Tetragonal In5P4Sb from first principles

The starting structure is that of InP (F-43m), with 1/5 of the P replaced by Sb in one ordered arrangement.

Method
The geometry is from PBEsol (VASP, 450 eV cutoff) under symmetry constraints. Single-point runs followed with the hybrid HSE06@PBE (GPAW). Values from the machine-learned potential MACE-MPA-0 follow a separate relaxation.

Computing times, on virtual CPUs of a shared server
Method | k-points | One run
PBEsol (VASP) | 5×5×5 | not given
mBJ (VASP) | 5×5×5 | not given
HSE06@PBE (GPAW) | 3×3×3 | 2.8 min on 4 CPUs
MACE-MPA-0 | n/a | under 1 s on 1 CPU
One run is the wall time to compute the 10-atom cell from scratch, at fixed geometry with those k-points, plus any analysis of its bands, orbitals and charges, which differs between methods.

The formation energy's elemental references include orthorhombic P.

Structure
The crystal is tetragonal (I-4). Its primitive cell in fractional coordinates:
a, b, c = 7.346, 7.346, 7.346 Å; α, β, γ = 99.62°, 99.62°, 131.73°
P 0.6936 0.899 0.5947
P 0.3043 0.0989 0.4053
P 0.9011 0.3064 0.2055
P 0.101 0.6957 0.7945
In 0.3345 0.4392 0.3184
In 0.9839 0.6655 0.1047
In 0.5608 0.8793 0.8953
In 0.1207 0.0161 0.6816
In 0.75 0.25 0.5
Sb 0.5 0.5 0

Properties
Property | Method and value
Band gap (eV) | PBEsol gives 0.32, HSE06@PBE gives 1.02
Formation energy (eV/atom) | PBEsol gives −0.160, MACE-MPA-0 gives −0.197
Volume per atom (Å³) | PBEsol gives 27.00, MACE-MPA-0 gives 28.16
Bulk modulus (GPa) | MACE-MPA-0 gives 62
Harmonic-mean electron mass (m_e) | PBEsol gives 0.027

In PBEsol the gap is direct; the conduction edge is mainly In s and P s.

Experiment
The measured band gap is 0.886 eV at 10 K (quoted by Talwar et al., 2023; on samples of about this composition whose sites are disordered), while HSE06@PBE gives 1.02 eV.

Stability
At 0 K, MACE-MPA-0 finds no imaginary vibration in a supercell of 80 atoms.